Crystal record: La2Pd4In3Si (P-4m2)

This crystal was modelled from La2Pd4Ga3Si (P-4m2) by replacing Ga by In.

How was it computed?
r2SCAN: meta-GGA DFT (our DFT code), gave the structure
HISS: hybrid DFT (our DFT code), relaxed for itself
PBEsol: plane-wave DFT (our DFT code), relaxed for itself
SevenNet-0: machine-learned potential, relaxed for itself

Computing times, on virtual CPUs of a shared Intel Xeon server
Method | k-points | One run
r2SCAN (our DFT code) | 7×7×3 | 2.1 min on 1 CPU
PBEsol (our DFT code) | 7×7×3 | 62 s on 1 CPU
MS-PBEl (VASP) | 7×7×3 | not given
r2SCAN+SOC (our DFT code) | 7×7×3 | 3.7 min on 2 CPUs
HISS (our DFT code) | 7×7×3 | 4.1 min on 6 CPUs
SevenNet-0 | n/a | under 1 s on 1 CPU
One run is the wall time to compute the 10-atom cell from scratch, at fixed geometry with those k-points, plus any analysis of its bands, orbitals and charges, which differs between methods.

A machine-learned potential finds that this structure, once disturbed, distorts and gains at least 25 meV per atom. HISS tends to make a metal's bands too wide and its moments too large, so a GGA is often nearer to measurement. HISS is a doubly range-separated hybrid on PBE, with exact exchange only at middle range. The density of states is a broadened average over interpolated bands, and can be 20% or more from the value at the Fermi level itself.

Where are the atoms?
The crystal is tetragonal (P-4m2). Its primitive cell in fractional coordinates:
a, b, c = 4.605, 4.605, 10.299 Å; α, β, γ = 90°, 90°, 90°
Si 0 0 0.5
In 0.5 0.5 0.5
In 0 0.5 0.8708
In 0.5 0 0.1292
Pd 0 0 0
Pd 0.5 0.5 0
Pd 0 0.5 0.6145
Pd 0.5 0 0.3855
La 0 0.5 0.2534
La 0.5 0 0.7466

What is known of its stability?
At 0 K, r2SCAN finds a vibration that is very soft or unstable.

What does the calculation predict?
Formation energy (eV/atom): r2SCAN gives −0.739, PBEsol gives −0.673, SevenNet-0 gives −0.691
Volume per atom (Å³): r2SCAN gives 21.84, HISS gives 21.80, PBEsol gives 21.27, SevenNet-0 gives 22.21
Density of states at E_F (states/eV per atom): r2SCAN gives 0.55, HISS gives 0.46, PBEsol gives 0.60
Highest phonon at Γ (cm⁻¹): PBEsol gives 243, SevenNet-0 gives 215

It has no band gap in r2SCAN. It has none in HISS either. With 9×9×4 k-points in place of 7×7×3, r2SCAN gives a density of states at E_F of 0.61 states/eV per atom.